Relaxed structures: GeCSe4

Shear strain was applied to GeCSe4 between [100] and [010]. The strain is the decrease of the right angle between them, in hundredths of a radian. Indices refer to the conventional cell of the ordered crystal (Cc). Only the atoms relaxed in the strained cells.

GeCSe4 (Cc), +1.12% shear strain between [100] and [010], relaxed in PBE (VASP):
12
Lattice="4.6144 4.5657 5.5131 4.5636 -4.5143 5.5131 1.9765 0.0111 -5.5155" pbc="T T T"
Se 4.034 0.922 -0.319
Ge 4.525 -1.26 0.596
Se 6.746 -2.199 1.126
C 7.68 -0.744 2.118
Se 3.05 -0.881 2.443
Ge 3.548 1.297 3.361
Se 6.61 -0.902 3.857
Se 5.756 2.273 3.888
C 6.704 0.831 4.882
Se 8.643 1.201 4.983
Se 5.614 0.98 6.611
Se 7.639 -1.122 7.731

GeCSe4 (Cc), +2.25% shear strain between [100] and [010], relaxed in PBE (VASP):
12
Lattice="4.6401 4.5916 5.5131 4.5379 -4.4883 5.5131 1.9765 0.0222 -5.5155" pbc="T T T"
Se 4.033 0.945 -0.322
Ge 4.519 -1.239 0.592
Se 6.747 -2.159 1.124
C 7.674 -0.698 2.114
Se 3.052 -0.863 2.444
Ge 3.554 1.312 3.365
Se 6.614 -0.859 3.858
Se 5.755 2.308 3.891
C 6.709 0.872 4.885
Se 8.65 1.243 4.988
Se 5.61 1.017 6.609
Se 7.632 -1.085 7.725

GeCSe4 (Cc), +3.38% shear strain between [100] and [010], relaxed in PBE (VASP):
12
Lattice="4.6657 4.6175 5.5131 4.5122 -4.4624 5.5131 1.9765 0.0334 -5.5155" pbc="T T T"
Se 4.031 0.967 -0.325
Ge 4.514 -1.219 0.587
Se 6.748 -2.119 1.122
C 7.668 -0.651 2.111
Se 3.055 -0.845 2.446
Ge 3.561 1.328 3.368
Se 6.618 -0.816 3.86
Se 5.753 2.343 3.895
C 6.715 0.914 4.889
Se 8.658 1.284 4.994
Se 5.605 1.054 6.608
Se 7.624 -1.048 7.719
